PbSnCTe (R3m)

PbSnCTe was modelled from PbSiCTe (R3m; itself made from GaAs by substitution) by replacing Si by Sn.

rVV10: plane-wave DFT (our DFT code), gave the structure

Computing times, on virtual CPUs of a shared Intel Xeon (Granite Rapids) server
Method | k-points | One run
rVV10 (our DFT code) | 11×11×11 | 2.6 min on 1 CPU
revTPSS (VASP) | 11×11×11 | not given
One run is the wall time to compute the 4-atom cell from scratch, at fixed geometry with those k-points, plus any analysis of its bands, orbitals and charges, which differs between methods.

A machine-learned potential finds that this structure, once disturbed, distorts and gains at least 38 meV per atom. The density of states is a broadened average over interpolated bands, and can be 20% or more from the value at the Fermi level itself. The orbitals' densities at the program's own Fermi level add up to more than the rVV10 density of states. Two such values in three are over 10% too low, and some by half. The formation energy's elemental references include diamond-cubic C. The Fermi velocity is from interpolated bands, which at times puts it 10 to 20% too low. The geometry comes from the rVV10 functional, which tends to make lattice constants too large, by up to about 3%.

Property | rVV10
Formation energy (eV/atom) | 0.747
Volume per atom (Å³) | 30.75
Density of states at E_F (states/eV per atom) | 0.25
Highest phonon at Γ (cm⁻¹) | 526
Mean Fermi velocity (10⁵ m/s) | 3.4

It has no band gap in rVV10. Local-orbital LDA in the program SIESTA disagrees on the volume per atom, giving 28.41 Å³.

At 0 K, rVV10 finds no imaginary vibration at the zone centre. In rVV10 it is unstable against its elements.

The crystal is trigonal (R3m). Its primitive cell in JSON:
{"lattice_angstrom": [[-4.0886, 0.0, 0.0], [2.0443, -3.5408, 0.0], [2.0443, 1.1803, 8.4971]], "species": ["C", "Sn", "Te", "Pb"], "fractional": [[0.7753, 0.3876, 0.1629], [0.941, 0.4705, 0.4115], [0.744, 0.872, 0.616], [0.0397, 0.0198, 0.0595]]}